Relaxed structures: SbNbF8

In SbNbF8, every F atom was replaced by H or Cl. Each began in the structure of SbNbF8, and the atoms and the lattice relaxed within its symmetry.

SbNbF8 (C2/m), unstable to distortion according to a learned potential, relaxed in PBE+D3(BJ) (GPAW) (doubtful):
{"group": "C2/m", "cell": {"a": 8.978, "b": 4.202, "c": 8.996, "beta": 118.15}, "sites": [["F", "2b", 0, 0.5, 0], ["F", "2d", 0, 0.5, 0.5], ["F", "4i", 0.0057, 0, 0.2929], ["F", "4i", 0.2345, 0, 0.6105], ["F", "4i", 0.2417, 0.5, 0.8526], ["Nb", "2c", 0, 0, 0.5], ["Sb", "2a", 0, 0, 0]]}
